Relaxed structures: TiRh2Al5

A uniaxial stress strained TiRh2Al5 along [001]. Positive strain is tensile. Indices refer to the conventional cell of the ordered crystal (Cm). The atoms and the rest of the lattice relaxed, so that the only stress is the imposed one.

TiRh2Al5 (Cm), relaxed in r2SCAN+D3(BJ):
{"group": "Cm", "cell": {"a": 18.195, "b": 2.935, "c": 4.366, "beta": 92.79}, "sites": [["Al", "2a", 0.1205, 0, 0.6588], ["Al", "2a", 0.2369, 0, 0.3194], ["Al", "2a", 0.2581, 0.5, 0.8277], ["Al", "2a", 0.3913, 0, 0.8804], ["Al", "2a", 0.499, 0, 0.3893], ["Rh", "2a", 0.1302, 0.5, 0.1567], ["Rh", "2a", 0.4999, 0.5, 0.8893], ["Ti", "2a", 0.3641, 0.5, 0.3784]]}

TiRh2Al5 (Cm), -1.6% uniaxial strain along [001], relaxed in r2SCAN:
{"group": "Cm", "cell": {"a": 18.424, "b": 2.972, "c": 4.315, "beta": 93.06}, "sites": [["Al", "2a", 0.1202, 0, 0.6605], ["Al", "2a", 0.2358, 0, 0.3181], ["Al", "2a", 0.2594, 0.5, 0.8282], ["Al", "2a", 0.393, 0, 0.878], ["Al", "2a", 0.4983, 0, 0.3905], ["Rh", "2a", 0.0002, 0, 0.8905], ["Rh", "2a", 0.1299, 0.5, 0.1594], ["Ti", "2a", 0.3631, 0.5, 0.3749]]}

TiRh2Al5 (Cm), -1.6% uniaxial strain along [001], relaxed in PBEsol:
{"group": "Cm", "cell": {"a": 18.462, "b": 2.96, "c": 4.302, "beta": 93.18}, "sites": [["Al", "2a", 0.1202, 0, 0.6604], ["Al", "2a", 0.2356, 0, 0.3188], ["Al", "2a", 0.2603, 0.5, 0.8299], ["Al", "2a", 0.3936, 0, 0.8775], ["Al", "2a", 0.4978, 0, 0.3898], ["Rh", "2a", 0.0009, 0, 0.8904], ["Rh", "2a", 0.1291, 0.5, 0.1593], ["Ti", "2a", 0.3626, 0.5, 0.3739]]}

TiRh2Al5 (Cm), -1.6% uniaxial strain along [001], relaxed in r2SCAN+D3(BJ):
{"group": "Cm", "cell": {"a": 18.27, "b": 2.957, "c": 4.296, "beta": 93.11}, "sites": [["Al", "2a", 0.1205, 0, 0.6596], ["Al", "2a", 0.2366, 0, 0.3176], ["Al", "2a", 0.2588, 0.5, 0.8269], ["Al", "2a", 0.3921, 0, 0.8787], ["Al", "2a", 0.4984, 0, 0.3916], ["Rh", "2a", 0.0001, 0, 0.8913], ["Rh", "2a", 0.13, 0.5, 0.1587], ["Ti", "2a", 0.3635, 0.5, 0.3755]]}

TiRh2Al5 (Cm), -0.8% uniaxial strain along [001], relaxed in r2SCAN:
{"group": "Cm", "cell": {"a": 18.38, "b": 2.961, "c": 4.351, "beta": 92.91}, "sites": [["Al", "2a", 0.1202, 0, 0.6601], ["Al", "2a", 0.2361, 0, 0.3192], ["Al", "2a", 0.2589, 0.5, 0.8287], ["Al", "2a", 0.3926, 0, 0.8788], ["Al", "2a", 0.4987, 0, 0.3892], ["Rh", "2a", 0.0001, 0, 0.8893], ["Rh", "2a", 0.13, 0.5, 0.1585], ["Ti", "2a", 0.3634, 0.5, 0.3763]]}

TiRh2Al5 (Cm), -0.8% uniaxial strain along [001], relaxed in PBEsol:
{"group": "Cm", "cell": {"a": 18.41, "b": 2.95, "c": 4.337, "beta": 93.06}, "sites": [["Al", "2a", 0.1202, 0, 0.6596], ["Al", "2a", 0.2359, 0, 0.3203], ["Al", "2a", 0.2597, 0.5, 0.8308], ["Al", "2a", 0.3931, 0, 0.8788], ["Al", "2a", 0.4981, 0, 0.3881], ["Rh", "2a", 0.0008, 0, 0.8887], ["Rh", "2a", 0.1293, 0.5, 0.1579], ["Ti", "2a", 0.3629, 0.5, 0.3757]]}

TiRh2Al5 (Cm), -0.8% uniaxial strain along [001], relaxed in r2SCAN+D3(BJ):
{"group": "Cm", "cell": {"a": 18.232, "b": 2.946, "c": 4.331, "beta": 92.95}, "sites": [["Al", "2a", 0.1205, 0, 0.6593], ["Al", "2a", 0.2367, 0, 0.3186], ["Al", "2a", 0.2585, 0.5, 0.8274], ["Al", "2a", 0.3917, 0, 0.8795], ["Al", "2a", 0.4987, 0, 0.3904], ["Rh", "2a", 0.1301, 0.5, 0.1578], ["Rh", "2a", 0.5, 0.5, 0.8902], ["Ti", "2a", 0.3638, 0.5, 0.3769]]}

TiRh2Al5 (Cm), +0.8% uniaxial strain along [001], relaxed in r2SCAN:
{"group": "Cm", "cell": {"a": 18.294, "b": 2.941, "c": 4.421, "beta": 92.59}, "sites": [["Al", "2a", 0.1202, 0, 0.6592], ["Al", "2a", 0.2365, 0, 0.3204], ["Al", "2a", 0.258, 0.5, 0.8289], ["Al", "2a", 0.3916, 0, 0.8811], ["Al", "2a", 0.4993, 0, 0.387], ["Rh", "2a", 0.1304, 0.5, 0.1564], ["Rh", "2a", 0.4999, 0.5, 0.8875], ["Ti", "2a", 0.3641, 0.5, 0.3797]]}

TiRh2Al5 (Cm), +0.8% uniaxial strain along [001], relaxed in PBEsol:
{"group": "Cm", "cell": {"a": 18.305, "b": 2.931, "c": 4.407, "beta": 92.81}, "sites": [["Al", "2a", 0.1203, 0, 0.6587], ["Al", "2a", 0.2364, 0, 0.3217], ["Al", "2a", 0.2587, 0.5, 0.831], ["Al", "2a", 0.3922, 0, 0.881], ["Al", "2a", 0.4987, 0, 0.386], ["Rh", "2a", 0.0006, 0, 0.8867], ["Rh", "2a", 0.1296, 0.5, 0.1559], ["Ti", "2a", 0.3636, 0.5, 0.379]]}

TiRh2Al5 (Cm), +0.8% uniaxial strain along [001], relaxed in r2SCAN+D3(BJ):
{"group": "Cm", "cell": {"a": 18.154, "b": 2.926, "c": 4.401, "beta": 92.62}, "sites": [["Al", "2a", 0.1204, 0, 0.6582], ["Al", "2a", 0.2372, 0, 0.3198], ["Al", "2a", 0.2576, 0.5, 0.8276], ["Al", "2a", 0.3908, 0, 0.8819], ["Al", "2a", 0.4994, 0, 0.3882], ["Rh", "2a", 0.1304, 0.5, 0.1555], ["Rh", "2a", 0.4997, 0.5, 0.8884], ["Ti", "2a", 0.3644, 0.5, 0.3803]]}

TiRh2Al5 (Cm), +1.6% uniaxial strain along [001], relaxed in r2SCAN:
{"group": "Cm", "cell": {"a": 18.244, "b": 2.933, "c": 4.456, "beta": 92.37}, "sites": [["Al", "2a", 0.1201, 0, 0.6583], ["Al", "2a", 0.2369, 0, 0.3204], ["Al", "2a", 0.2574, 0.5, 0.8283], ["Al", "2a", 0.3911, 0, 0.8829], ["Al", "2a", 0.4997, 0, 0.3861], ["Rh", "2a", 0.1307, 0.5, 0.1547], ["Rh", "2a", 0.4997, 0.5, 0.8871], ["Ti", "2a", 0.3644, 0.5, 0.3821]]}

TiRh2Al5 (Cm), +1.6% uniaxial strain along [001], relaxed in PBEsol:
{"group": "Cm", "cell": {"a": 18.251, "b": 2.924, "c": 4.442, "beta": 92.67}, "sites": [["Al", "2a", 0.1203, 0, 0.658], ["Al", "2a", 0.2368, 0, 0.322], ["Al", "2a", 0.2581, 0.5, 0.8306], ["Al", "2a", 0.3916, 0, 0.8831], ["Al", "2a", 0.4991, 0, 0.3847], ["Rh", "2a", 0.0004, 0, 0.8855], ["Rh", "2a", 0.1298, 0.5, 0.1546], ["Ti", "2a", 0.364, 0.5, 0.3815]]}

TiRh2Al5 (Cm), +1.6% uniaxial strain along [001], relaxed in r2SCAN+D3(BJ):
{"group": "Cm", "cell": {"a": 18.112, "b": 2.917, "c": 4.436, "beta": 92.45}, "sites": [["Al", "2a", 0.1204, 0, 0.6572], ["Al", "2a", 0.2375, 0, 0.32], ["Al", "2a", 0.2571, 0.5, 0.8272], ["Al", "2a", 0.3903, 0, 0.8843], ["Al", "2a", 0.4997, 0, 0.3869], ["Rh", "2a", 0.1307, 0.5, 0.1539], ["Rh", "2a", 0.4996, 0.5, 0.8873], ["Ti", "2a", 0.3648, 0.5, 0.3832]]}

TiRh2Al5 (Cm), +1.6% uniaxial strain along [001], other dimensions held, relaxed in r2SCAN:
{"group": "Cm", "cell": {"a": 18.339, "b": 2.951, "c": 4.456, "beta": 92.77}, "sites": [["Al", "2a", 0.1202, 0, 0.6597], ["Al", "2a", 0.2362, 0, 0.3211], ["Al", "2a", 0.2579, 0.5, 0.8298], ["Al", "2a", 0.3919, 0, 0.8819], ["Al", "2a", 0.4996, 0, 0.3852], ["Rh", "2a", 0.1302, 0.5, 0.1565], ["Rh", "2a", 0.4999, 0.5, 0.8853], ["Ti", "2a", 0.3641, 0.5, 0.3805]]}

TiRh2Al5 (Cm), +1.6% uniaxial strain along [001], other dimensions held, relaxed in PBEsol:
{"group": "Cm", "cell": {"a": 18.357, "b": 2.94, "c": 4.442, "beta": 92.98}, "sites": [["Al", "2a", 0.1203, 0, 0.6597], ["Al", "2a", 0.2361, 0, 0.3222], ["Al", "2a", 0.2587, 0.5, 0.8318], ["Al", "2a", 0.3924, 0, 0.8815], ["Al", "2a", 0.499, 0, 0.3842], ["Rh", "2a", 0.0006, 0, 0.8845], ["Rh", "2a", 0.1294, 0.5, 0.1566], ["Ti", "2a", 0.3636, 0.5, 0.3795]]}

TiRh2Al5 (Cm), +1.6% uniaxial strain along [001], other dimensions held, relaxed in r2SCAN+D3(BJ):
{"group": "Cm", "cell": {"a": 18.197, "b": 2.936, "c": 4.436, "beta": 92.83}, "sites": [["Al", "2a", 0.1204, 0, 0.6588], ["Al", "2a", 0.2369, 0, 0.3207], ["Al", "2a", 0.2575, 0.5, 0.8287], ["Al", "2a", 0.391, 0, 0.883], ["Al", "2a", 0.4996, 0, 0.3861], ["Rh", "2a", 0.1303, 0.5, 0.1558], ["Rh", "2a", 0.4998, 0.5, 0.8858], ["Ti", "2a", 0.3645, 0.5, 0.3813]]}
